Computed properties of WTi2TaC4 (R3m)

WTi2TaC4 was derived from WTi2VC4 (R3m; itself made from WTi3C4 by substitution) by replacing V by Ta.

r2SCAN: meta-GGA DFT (our DFT code), gave the structure
PBEsol: plane-wave DFT (our DFT code), relaxed for itself
MACE-MPA-0: machine-learned potential, relaxed for itself

Computing times, on virtual CPUs of a shared AMD EPYC server
Method | k-points | One run
r2SCAN (our DFT code) | 13×13×13 | 2.3 min on 1 CPU
r2SCAN (VASP) | 13×13×13 | not given
PBEsol (our DFT code) | 13×13×13 | 67 s on 1 CPU
TM (VASP) | 13×13×13 | not given
r2SCAN+SOC (our DFT code) | 13×13×13 | 3.1 min on 2 CPUs
HSE06 (our DFT code) | 11×11×11 | 64 s on 12 CPUs
MACE-MPA-0 | n/a | under 1 s on 1 CPU
One run is the wall time to compute the 8-atom cell from scratch, at fixed geometry with those k-points, plus any analysis of its bands, orbitals and charges, which differs between methods.

The formation energy's elemental references include diamond-cubic C. The density of states is a broadened average over interpolated bands, and can be 20% or more from the value at the Fermi level itself.

data_WTi2TaC4
_symmetry_space_group_name_H-M 'R3m'
_symmetry_Int_Tables_number 160
_cell_length_a 3.091
_cell_length_b 3.091
_cell_length_c 30.28
_cell_angle_alpha 90
_cell_angle_beta 90
_cell_angle_gamma 120
loop_
_atom_site_label
_atom_site_fract_x
_atom_site_fract_y
_atom_site_fract_z
C1 0 0 0.1245
C2 0 0 0.3754
C3 0 0 0.6262
C4 0 0 0.8741
Ti1 0 0 0.4986
Ti2 0 0 0.7506
Ta1 0 0 0.2496
W1 0 0 0.0011

At 0 K, PBEsol finds an imaginary vibration in a supercell of 1000 atoms, which may only come from too few k-points.

Formation energy (eV/atom): r2SCAN gives −0.707, PBEsol gives −0.643, MACE-MPA-0 gives −0.608
Volume per atom (Å³): r2SCAN gives 10.44, PBEsol gives 10.25, MACE-MPA-0 gives 10.48
Bulk modulus (GPa): PBEsol gives 313, MACE-MPA-0 gives 320
Density of states at E_F (states/eV per atom): r2SCAN gives 0.32, PBEsol gives 0.34
Shear modulus (GPa): PBEsol gives 212, MACE-MPA-0 gives 191
Debye temperature from elasticity (K): PBEsol gives 689, MACE-MPA-0 gives 658
Highest phonon at Γ (cm⁻¹): PBEsol gives 711, MACE-MPA-0 gives 686

It has no band gap in r2SCAN. It has none in HSE06 either.